Computed properties of KLa2FeO6 (R-3)

This crystal was built from LiLa2FeO6 (R-3) by replacing Li by K.

How was it computed?
HSE06: hybrid DFT (our DFT code), gave the structure
r2SCAN: meta-GGA DFT (our DFT code), relaxed for itself
PBEsol+U: plane-wave DFT (VASP; U = 4.3 eV on Fe d), at the HSE06 geometry

Computing times, on virtual CPUs of a shared Intel Xeon server
Method | k-points | One run
HSE06 (our DFT code) | 3×3×3 | 3.4 min on 1 CPU
r2SCAN (our DFT code) | 6×6×6 | 2.1 min on 2 CPUs
PBEsol+U (VASP) | 6×6×6 | not given
r2SCAN+rVV10 (our DFT code) | 6×6×6 | 77 s on 2 CPUs
r2SCANh (our DFT code) | 3×3×3 | 3.3 min on 1 CPU
One run is the wall time to compute the 10-atom cell from scratch, at fixed geometry with those k-points, plus any analysis of its bands, orbitals and charges, which differs between methods. Semilocal runs correct the energies, forces and stresses of HSE06 (our DFT code) and r2SCANh (our DFT code) for a coarse k-mesh, and a single run's time leaves them out.

The HSE06 k-mesh is coarse, which can put its gap about 0.05 eV off. Bulk KLa2FeO6 was computed with parallel spins. At its relaxed geometry under PBEsol, the lower of two antiparallel starts ends within 15 meV per magnetic atom, so the true order is left open. That test may not hold for HSE06, which finds much larger moments.

Where are the atoms?
data_KLa2FeO6
_symmetry_space_group_name_H-M 'R-3'
_symmetry_Int_Tables_number 148
_cell_length_a 6.048
_cell_length_b 6.048
_cell_length_c 13.546
_cell_angle_alpha 90
_cell_angle_beta 90
_cell_angle_gamma 120
loop_
_atom_site_label
_atom_site_fract_x
_atom_site_fract_y
_atom_site_fract_z
K1 0 0 0
O1 0.0808 0.4238 0.2472
Fe1 0 0 0.5
La1 0 0 0.2703

What does the calculation predict?
Property | HSE06 | r2SCAN | PBEsol+U
Band gap (eV) | 2.74 | 1.29 | 1.24
Formation energy (eV/atom) | −2.302 | −2.536 | n/a
Spin moment per atom (μB) | 0.30 | 0.30 | 0.30
Volume per atom (Å³) | 14.30 | 14.12 | n/a
Harmonic-mean electron mass (m_e) | n/a | 2.097 | n/a

PBEsol+DMFT in the program w2dynamics has no result, as its self-consistent loop didn't settle.

What is known of its stability?
At 0 K, HSE06 finds no imaginary vibration at the zone centre, though the machine-learned potential MACE-MPA-0 finds almost no stiffness against one strain.